Relaxed structures: CaIn

Films of CaIn with (100) faces were cut to different thicknesses. Each has the bulk's composition, and bare surfaces. The in-plane lattice was held at the bulk's, and all atoms relaxed.

The (100) surface of CaIn (I4/mmm), 3.6 Å film, relaxed in PBEsol (VASP):
8
Lattice="7.2512 0 0 0 8.309 0 0 0 16.1857" pbc="T T F"
In 2.198 4.155 6.512
In 5.053 4.155 6.512
Ca 3.626 1.751 8.093
Ca 0 2.278 8.093
Ca 0 6.031 8.093
Ca 3.626 6.558 8.093
In 2.198 4.155 9.673
In 5.053 4.155 9.673

The (100) surface of CaIn (I4/mmm), 7.3 Å film, relaxed in PBEsol (VASP):
16
Lattice="7.2512 0 0 0 8.309 0 0 0 19.8113" pbc="T T F"
In 2.139 4.155 6.621
In 5.112 4.155 6.621
Ca 0 2.127 7.904
Ca 0 6.182 7.904
Ca 3.626 1.776 8.199
Ca 3.626 6.533 8.199
In 2.043 4.155 9.847
In 5.208 4.155 9.847
In 1.583 0 9.965
In 5.668 0 9.965
Ca 0 2.379 11.613
Ca 0 5.93 11.613
Ca 3.626 2.028 11.908
Ca 3.626 6.281 11.908
In 1.486 0 13.191
In 5.765 0 13.191

The (100) surface of CaIn (I4/mmm), 10.9 Å film, relaxed in PBEsol (VASP):
24
Lattice="7.2512 0 0 0 8.309 0 0 0 23.437" pbc="T T F"
In 2.151 4.155 6.526
In 5.101 4.155 6.526
Ca 0 2.16 7.945
Ca 0 6.149 7.945
Ca 3.626 1.774 8.133
Ca 3.626 6.535 8.133
In 2.027 4.155 9.759
In 5.225 4.155 9.759
In 1.548 0 9.952
In 5.704 0 9.952
Ca 3.626 1.979 11.718
Ca 0 2.35 11.718
Ca 0 5.959 11.718
Ca 3.626 6.33 11.718
In 1.548 0 13.485
In 5.704 0 13.485
In 2.027 4.155 13.678
In 5.225 4.155 13.678
Ca 3.626 1.774 15.304
Ca 3.626 6.535 15.304
Ca 0 2.16 15.492
Ca 0 6.149 15.492
In 2.151 4.155 16.911
In 5.101 4.155 16.911
